Relaxed structures: Cs2RbNbOF5

In Cs2RbNbOF5, every Nb atom was replaced by V or Ta. Each began in the structure of Cs2RbNbOF5, and the atoms and the lattice relaxed within its symmetry.

Cs2RbVOF5 (I4mm), spin-polarized, relaxed in PBEsol (Quantum ESPRESSO):
{"group": "I4mm", "cell": {"a": 6.466, "c": 9.083}, "sites": [["Cs", "4b", 0, 0.5, 0.0051], ["F", "2a", 0, 0, 0.4664], ["F", "8c", 0.2105, 0.2105, 0.2674], ["O", "2a", 0, 0, 0.0624], ["Rb", "2a", 0, 0, 0.7562], ["V", "2a", 0, 0, 0.244]]}

Cs2RbTaOF5 (I4mm), relaxed in PBEsol (Quantum ESPRESSO):
{"group": "I4mm", "cell": {"a": 6.629, "c": 9.335}, "sites": [["Cs", "4b", 0, 0.5, 0.0034], ["F", "2a", 0, 0, 0.469], ["F", "8c", 0.2168, 0.2168, 0.271], ["O", "2a", 0, 0, 0.049], ["Rb", "2a", 0, 0, 0.7573], ["Ta", "2a", 0, 0, 0.2429]]}
